Relaxed structures: MgMnNi4Au2N2

Biaxial strain was applied to MgMnNi4Au2N2 in the (100) plane. Positive strain is tensile. Indices refer to the conventional cell of the ordered crystal (I4/mmm). The atoms and the rest of the lattice relaxed, so that the only stress is the imposed one.

MgMnNi4Au2N2 (I4/mmm), spin-polarized, not the ground state, relaxed in HSE03 (doubtful):
{"group": "I4/mmm", "cell": {"a": 5.502, "c": 7.99}, "sites": [["Au", "4c", 0, 0.5, 0], ["Mg", "2b", 0, 0, 0.5], ["Mn", "2a", 0, 0, 0], ["N", "4e", 0, 0, 0.24], ["Ni", "8f", 0.25, 0.25, 0.25]]}

MgMnNi4Au2N2 (I4/mmm), -1% biaxial strain in the (100) plane, spin-polarized, not the ground state, relaxed in r2SCAN:
{"group": "Immm", "cell": {"a": 5.354, "b": 5.459, "c": 7.954}, "sites": [["Au", "2b", 0, 0.5, 0.5], ["Au", "2d", 0, 0.5, 0], ["Mg", "2c", 0, 0, 0.5], ["Mn", "2a", 0, 0, 0], ["N", "4i", 0, 0, 0.2386], ["Ni", "8k", 0.25, 0.25, 0.25]]}

MgMnNi4Au2N2 (I4/mmm), -1% biaxial strain in the (100) plane, spin-polarized, not the ground state, relaxed in PBEsol:
{"group": "Immm", "cell": {"a": 5.313, "b": 5.417, "c": 7.903}, "sites": [["Au", "2b", 0, 0.5, 0.5], ["Au", "2d", 0, 0.5, 0], ["Mg", "2c", 0, 0, 0.5], ["Mn", "2a", 0, 0, 0], ["N", "4i", 0, 0, 0.2364], ["Ni", "8k", 0.25, 0.25, 0.25]]}

MgMnNi4Au2N2 (I4/mmm), -1% biaxial strain in the (100) plane, spin-polarized, not the ground state, relaxed in r2SCAN+rVV10:
{"group": "Immm", "cell": {"a": 5.336, "b": 5.441, "c": 7.921}, "sites": [["Au", "2b", 0, 0.5, 0.5], ["Au", "2d", 0, 0.5, 0], ["Mg", "2c", 0, 0, 0.5], ["Mn", "2a", 0, 0, 0], ["N", "4i", 0, 0, 0.2389], ["Ni", "8k", 0.25, 0.25, 0.25]]}

MgMnNi4Au2N2 (I4/mmm), -1% biaxial strain in the (100) plane, spin-polarized, not the ground state, relaxed in HSE06 (doubtful):
{"group": "Immm", "cell": {"a": 5.444, "b": 5.546, "c": 7.903}, "sites": [["Au", "2b", 0, 0.5, 0.5], ["Au", "2d", 0, 0.5, 0], ["Mg", "2c", 0, 0, 0.5], ["Mn", "2a", 0, 0, 0], ["N", "4i", 0, 0, 0.2409], ["Ni", "8k", 0.25, 0.25, 0.25]]}

MgMnNi4Au2N2 (I4/mmm), -1% biaxial strain in the (100) plane, spin-polarized, not the ground state, relaxed in HSE03 (doubtful):
{"group": "Immm", "cell": {"a": 5.447, "b": 5.549, "c": 7.91}, "sites": [["Au", "2b", 0, 0.5, 0.5], ["Au", "2d", 0, 0.5, 0], ["Mg", "2c", 0, 0, 0.5], ["Mn", "2a", 0, 0, 0], ["N", "4i", 0, 0, 0.2408], ["Ni", "8k", 0.25, 0.25, 0.25]]}

MgMnNi4Au2N2 (I4/mmm), -2% biaxial strain in the (100) plane, spin-polarized, not the ground state, relaxed in r2SCAN:
{"group": "Immm", "cell": {"a": 5.3, "b": 5.512, "c": 7.874}, "sites": [["Au", "2b", 0, 0.5, 0.5], ["Au", "2d", 0, 0.5, 0], ["Mg", "2c", 0, 0, 0.5], ["Mn", "2a", 0, 0, 0], ["N", "4i", 0, 0, 0.2394], ["Ni", "8k", 0.25, 0.25, 0.25]]}

MgMnNi4Au2N2 (I4/mmm), -2% biaxial strain in the (100) plane, spin-polarized, not the ground state, relaxed in PBEsol:
{"group": "Immm", "cell": {"a": 5.259, "b": 5.468, "c": 7.823}, "sites": [["Au", "2b", 0, 0.5, 0.5], ["Au", "2d", 0, 0.5, 0], ["Mg", "2c", 0, 0, 0.5], ["Mn", "2a", 0, 0, 0], ["N", "4i", 0, 0, 0.2373], ["Ni", "8k", 0.25, 0.25, 0.25]]}

MgMnNi4Au2N2 (I4/mmm), -2% biaxial strain in the (100) plane, spin-polarized, not the ground state, relaxed in r2SCAN+rVV10:
{"group": "Immm", "cell": {"a": 5.282, "b": 5.493, "c": 7.841}, "sites": [["Au", "2b", 0, 0.5, 0.5], ["Au", "2d", 0, 0.5, 0], ["Mg", "2c", 0, 0, 0.5], ["Mn", "2a", 0, 0, 0], ["N", "4i", 0, 0, 0.2397], ["Ni", "8k", 0.25, 0.25, 0.25]]}

MgMnNi4Au2N2 (I4/mmm), -2% biaxial strain in the (100) plane, spin-polarized, not the ground state, relaxed in HSE06 (doubtful):
{"group": "Immm", "cell": {"a": 5.389, "b": 5.599, "c": 7.824}, "sites": [["Au", "2b", 0, 0.5, 0.5], ["Au", "2d", 0, 0.5, 0], ["Mg", "2c", 0, 0, 0.5], ["Mn", "2a", 0, 0, 0], ["N", "4i", 0, 0, 0.2416], ["Ni", "8k", 0.25, 0.25, 0.25]]}

MgMnNi4Au2N2 (I4/mmm), -2% biaxial strain in the (100) plane, spin-polarized, not the ground state, relaxed in HSE03 (doubtful):
{"group": "Immm", "cell": {"a": 5.392, "b": 5.602, "c": 7.83}, "sites": [["Au", "2b", 0, 0.5, 0.5], ["Au", "2d", 0, 0.5, 0], ["Mg", "2c", 0, 0, 0.5], ["Mn", "2a", 0, 0, 0], ["N", "4i", 0, 0, 0.2416], ["Ni", "8k", 0.25, 0.25, 0.25]]}

MgMnNi4Au2N2 (I4/mmm), -3% biaxial strain in the (100) plane, spin-polarized, not the ground state, relaxed in r2SCAN:
{"group": "Immm", "cell": {"a": 5.246, "b": 5.566, "c": 7.793}, "sites": [["Au", "2b", 0, 0.5, 0.5], ["Au", "2d", 0, 0.5, 0], ["Mg", "2c", 0, 0, 0.5], ["Mn", "2a", 0, 0, 0], ["N", "4i", 0, 0, 0.2402], ["Ni", "8k", 0.25, 0.25, 0.25]]}

MgMnNi4Au2N2 (I4/mmm), -3% biaxial strain in the (100) plane, spin-polarized, not the ground state, relaxed in PBEsol:
{"group": "Immm", "cell": {"a": 5.205, "b": 5.523, "c": 7.743}, "sites": [["Au", "2b", 0, 0.5, 0.5], ["Au", "2d", 0, 0.5, 0], ["Mg", "2c", 0, 0, 0.5], ["Mn", "2a", 0, 0, 0], ["N", "4i", 0, 0, 0.2382], ["Ni", "8k", 0.25, 0.25, 0.25]]}

MgMnNi4Au2N2 (I4/mmm), -3% biaxial strain in the (100) plane, spin-polarized, not the ground state, relaxed in r2SCAN+rVV10:
{"group": "Immm", "cell": {"a": 5.228, "b": 5.547, "c": 7.761}, "sites": [["Au", "2b", 0, 0.5, 0.5], ["Au", "2d", 0, 0.5, 0], ["Mg", "2c", 0, 0, 0.5], ["Mn", "2a", 0, 0, 0], ["N", "4i", 0, 0, 0.2404], ["Ni", "8k", 0.25, 0.25, 0.25]]}

MgMnNi4Au2N2 (I4/mmm), -3% biaxial strain in the (100) plane, spin-polarized, not the ground state, relaxed in HSE06 (doubtful):
{"group": "Immm", "cell": {"a": 5.334, "b": 5.666, "c": 7.744}, "sites": [["Au", "2b", 0, 0.5, 0.5], ["Au", "2d", 0, 0.5, 0], ["Mg", "2c", 0, 0, 0.5], ["Mn", "2a", 0, 0, 0], ["N", "4i", 0, 0, 0.2424], ["Ni", "8k", 0.25, 0.25, 0.25]]}

MgMnNi4Au2N2 (I4/mmm), -3% biaxial strain in the (100) plane, spin-polarized, not the ground state, relaxed in HSE03 (doubtful):
{"group": "Immm", "cell": {"a": 5.337, "b": 5.666, "c": 7.75}, "sites": [["Au", "2b", 0, 0.5, 0.5], ["Au", "2d", 0, 0.5, 0], ["Mg", "2c", 0, 0, 0.5], ["Mn", "2a", 0, 0, 0], ["N", "4i", 0, 0, 0.2424], ["Ni", "8k", 0.25, 0.25, 0.25]]}

MgMnNi4Au2N2 (I4/mmm), -3% biaxial strain in the (100) plane, other dimensions held, spin-polarized, not the ground state, relaxed in r2SCAN:
{"group": "Immm", "cell": {"a": 5.246, "b": 5.408, "c": 7.793}, "sites": [["Au", "2b", 0, 0.5, 0.5], ["Au", "2d", 0, 0.5, 0], ["Mg", "2c", 0, 0, 0.5], ["Mn", "2a", 0, 0, 0], ["N", "4i", 0, 0, 0.2399], ["Ni", "8k", 0.25, 0.25, 0.25]]}

MgMnNi4Au2N2 (I4/mmm), -3% biaxial strain in the (100) plane, other dimensions held, spin-polarized, not the ground state, relaxed in PBEsol:
{"group": "Immm", "cell": {"a": 5.205, "b": 5.366, "c": 7.743}, "sites": [["Au", "2b", 0, 0.5, 0.5], ["Au", "2d", 0, 0.5, 0], ["Mg", "2c", 0, 0, 0.5], ["Mn", "2a", 0, 0, 0], ["N", "4i", 0, 0, 0.2378], ["Ni", "8k", 0.25, 0.25, 0.25]]}

MgMnNi4Au2N2 (I4/mmm), -3% biaxial strain in the (100) plane, other dimensions held, spin-polarized, not the ground state, relaxed in r2SCAN+rVV10:
{"group": "Immm", "cell": {"a": 5.228, "b": 5.39, "c": 7.761}, "sites": [["Au", "2b", 0, 0.5, 0.5], ["Au", "2d", 0, 0.5, 0], ["Mg", "2c", 0, 0, 0.5], ["Mn", "2a", 0, 0, 0], ["N", "4i", 0, 0, 0.2401], ["Ni", "8k", 0.25, 0.25, 0.25]]}

MgMnNi4Au2N2 (I4/mmm), -3% biaxial strain in the (100) plane, other dimensions held, spin-polarized, not the ground state, relaxed in HSE06 (doubtful):
{"group": "Immm", "cell": {"a": 5.334, "b": 5.499, "c": 7.744}, "sites": [["Au", "2b", 0, 0.5, 0.5], ["Au", "2d", 0, 0.5, 0], ["Mg", "2c", 0, 0, 0.5], ["Mn", "2a", 0, 0, 0], ["N", "4i", 0, 0, 0.242], ["Ni", "8k", 0.25, 0.25, 0.25]]}

MgMnNi4Au2N2 (I4/mmm), -3% biaxial strain in the (100) plane, other dimensions held, spin-polarized, not the ground state, relaxed in HSE03 (doubtful):
{"group": "Immm", "cell": {"a": 5.337, "b": 5.502, "c": 7.75}, "sites": [["Au", "2b", 0, 0.5, 0.5], ["Au", "2d", 0, 0.5, 0], ["Mg", "2c", 0, 0, 0.5], ["Mn", "2a", 0, 0, 0], ["N", "4i", 0, 0, 0.242], ["Ni", "8k", 0.25, 0.25, 0.25]]}
